Relaxed structures: Hf3Ru3BiAs2

One point defect at a time was put into Hf3Ru3BiAs2: As vacancy (next to 6 Hf and 3 Ru); Hf vacancy. The perfect cell has 27 atoms. Its lattice was held, and the atoms relaxed.

A neutral As vacancy (next to 6 Hf and 3 Ru) in Hf3Ru3BiAs2 (P3), 27-atom cell, relaxed in PBEsol (VASP):
{"group": "R3", "cell": {"a": 11.638, "c": 11.752}, "sites": [["As", "3a", 0, 0, 0.3181], ["As", "3a", 0, 0, 0.6754], ["As", "9b", 0.0065, 0.3471, 0.8395], ["Bi", "9b", 0.0171, 0.6807, 0.3254], ["Hf", "9b", 0.051, 0.8778, 0.1359], ["Hf", "9b", 0.0629, 0.8866, 0.8531], ["Hf", "9b", 0.0686, 0.8888, 0.4971], ["Ru", "9b", 0.1514, 0.4273, 0.3485], ["Ru", "9b", 0.1621, 0.4224, 0.0043], ["Ru", "9b", 0.1663, 0.4285, 0.665]]}

A neutral Hf vacancy in Hf3Ru3BiAs2 (P3), 27-atom cell, relaxed in PBEsol (VASP):
26
Lattice="6.7194 0 3.9172 -3.3597 5.8192 3.9172 -3.3597 -5.8192 3.9172" pbc="T T T"
Bi 0.006 0.015 3.894
Ru -0.892 -2.556 4.054
Ru 2.654 0.502 4.27
Ru -1.737 2.046 4.252
Hf -2.987 -3.738 5.738
Hf 1.466 -1.725 5.767
Hf 4.653 -0.504 5.786
Hf -2.134 -0.503 5.877
As -3.603 1.814 5.893
Hf 0.779 2.097 5.912
Hf -1.894 4.223 5.866
As 3.788 2.249 5.987
As -0.237 -3.849 6.07
Ru 2.716 0.533 7.473
Ru -1.677 2.045 7.506
Ru 1.611 -3.847 7.747
As -3.408 -1.95 7.748
As 0.012 3.922 7.75
As 3.313 -1.893 7.798
Bi 0.11 -0.123 7.894
Ru 2.45 3.276 7.91
Ru -0.96 -2.583 8.049
Ru -3.992 0.504 8.053
Hf 0.488 2.132 9.697
Hf -2.197 -0.355 9.76
Bi 0.161 -0.115 11.482
